MnZnF4 (P-1)

MnZnF4 was derived from MnZnF4 (Pnc2) by rearranging the Mn and Zn atoms into a pattern of space group P-1.

How was it computed?
Structure relaxed by HSE06 in our DFT code. Relaxed separately: r2SCAN (our DFT code).

Computing times, on virtual CPUs of a shared Intel Xeon server
Method | k-points | One run
HSE06 (our DFT code) | 4×4×4 | 7.1 min on 16 CPUs
HSE06 (VASP) | 2×2×2 | not given
r2SCAN (our DFT code) | 4×4×4 | 5 min on 12 CPUs
r2SCAN+rVV10 (our DFT code) | 4×4×4 | 5.6 min on 4 CPUs
r2SCANh (our DFT code) | 2×2×2 | 8.7 min on 2 CPUs
PBEsol+DMFT (w2dynamics) | 6×6×6 | not given
One run is the wall time to compute the 24-atom cell from scratch, at fixed geometry with those k-points, plus any analysis of its bands, orbitals and charges, which differs between methods. Semilocal runs correct the energies, forces and stresses of HSE06 (VASP) for a coarse k-mesh, and a single run's time leaves them out. DMFT's k-points and times are for primitive cells, which can have fewer atoms, and one run covers its bands and all the iterations of its loop.

The formation energy's elemental references include antiferromagnetic fcc Mn. Bulk MnZnF4 (P-1 order) was computed with parallel spins. At its relaxed geometry under PBEsol, the lower of two antiparallel starts ends about 35 meV per magnetic atom lower, so the moment, gap and stability given are not the ground state's.

Where are the atoms?
data_MnZnF4
_symmetry_space_group_name_H-M 'P-1'
_symmetry_Int_Tables_number 2
_cell_length_a 7.156
_cell_length_b 7.16
_cell_length_c 7.53
_cell_angle_alpha 115.35
_cell_angle_beta 115.59
_cell_angle_gamma 95.36
loop_
_atom_site_label
_atom_site_fract_x
_atom_site_fract_y
_atom_site_fract_z
F1 0.1301 0.708 0.1095
F2 0.6281 0.2127 0.1147
F3 0.2657 0.3416 0.8758
F4 0.2305 0.1433 0.0988
F5 0.0258 0.124 0.3856
F6 0.4461 0.3843 0.6084
F7 0.5984 0.018 0.3844
F8 0.0947 0.5147 0.3878
Mn1 0.2137 0.4564 0.1652
Zn1 0.2987 0.042 0.8364
Mn2 0.2838 0.0432 0.3344
Zn2 0.2001 0.4583 0.6632

What does the calculation predict?
Band gap (eV): HSE06 gives 3.76, r2SCAN gives 1.88
Formation energy (eV/atom): HSE06 gives −2.698, r2SCAN gives −2.740
Spin moment per atom (μB): HSE06 gives 0.83, r2SCAN gives 0.83
Volume per atom (Å³): HSE06 gives 12.31, r2SCAN gives 12.05

In HSE06 the valence edge is mainly Mn d and F p; the conduction edge is mainly Zn s, F s and Mn s. PBEsol in our DFT code disagrees on the band gap, giving 0.88 eV. Dynamical mean-field theory (PBEsol+DMFT in w2dynamics; U = 6.8 eV and J = 0.76 eV on Mn d; a static U of 12 eV on F p) describes the paramagnet at 600 K. Such results depend on U and J, and a gap is typically 0.6 eV off. The paramagnet is an insulator, whose gap is set by a wide band with few states. It has a gap of about 5.2 eV and unscreened d moments of up to 4.9 μB.

What is known of its stability?
At 0 K, PBEsol in our DFT code finds no imaginary vibration at the zone centre.